Trigonal Ti2V3MoN6 from first principles

The starting structure is that of TiN (Fm-3m), with 1/2 of the Ti replaced by V and 1/6 of the Ti replaced by Mo in one ordered arrangement.

Method
PBE: plane-wave DFT (Quantum ESPRESSO), gave the structure
MACE-MPA-0: machine-learned potential, relaxed for itself

Computing times, on virtual CPUs of a shared server
Method | k-points | One run
PBE (Quantum ESPRESSO) | 13×13×2 | 5.3 min on 8 CPUs
r2SCAN (VASP) | 13×13×2 | not given
MACE-MPA-0 | n/a | under 1 s on 1 CPU
One run is the wall time to compute the 12-atom cell from scratch, at fixed geometry with those k-points, plus any analysis of its bands, orbitals and charges, which differs between methods.

A machine-learned potential finds that this structure, once disturbed, distorts and gains at least 35 meV per atom. The density of states is a broadened average over interpolated bands, and can be 20% or more from the value at the Fermi level itself.

Properties
Method | Formation energy (eV/atom) | Volume per atom (Å³) | Density of states within 0.4 eV of E_F (states/eV per atom)
PBE | −1.092 | 9.24 | 0.69
MACE-MPA-0 | −1.127 | 9.27 | n/a

It has no band gap in PBE. Local-orbital vdW-DF-cx in the program SIESTA disagrees on the formation energy, giving −1.527 eV/atom. The tight-binding model GFN1-xTB disagrees on the volume per atom, giving 8.32 Å³.

Stability
At 0 K, MACE-MPA-0 finds it unstable, with imaginary vibration at the zone centre (down to 50i cm⁻¹).

Structure
Trigonal, P3m1 (No. 156), with a = 2.945 Å, c = 14.751 Å
N 1c (2/3, 1/3, 0.0875), 1a (0, 0, 0.2474), 1b (1/3, 2/3, 0.4059), 1c (2/3, 1/3, 0.5900), 1a (0, 0, 0.7507), 1b (1/3, 2/3, 0.9187)
Ti 1a (0, 0, 0.0037), 1c (2/3, 1/3, 0.8331)
V 1b (1/3, 2/3, 0.1673), 1c (2/3, 1/3, 0.3229), 1b (1/3, 2/3, 0.6748)
Mo 1a (0, 0, 0.4980)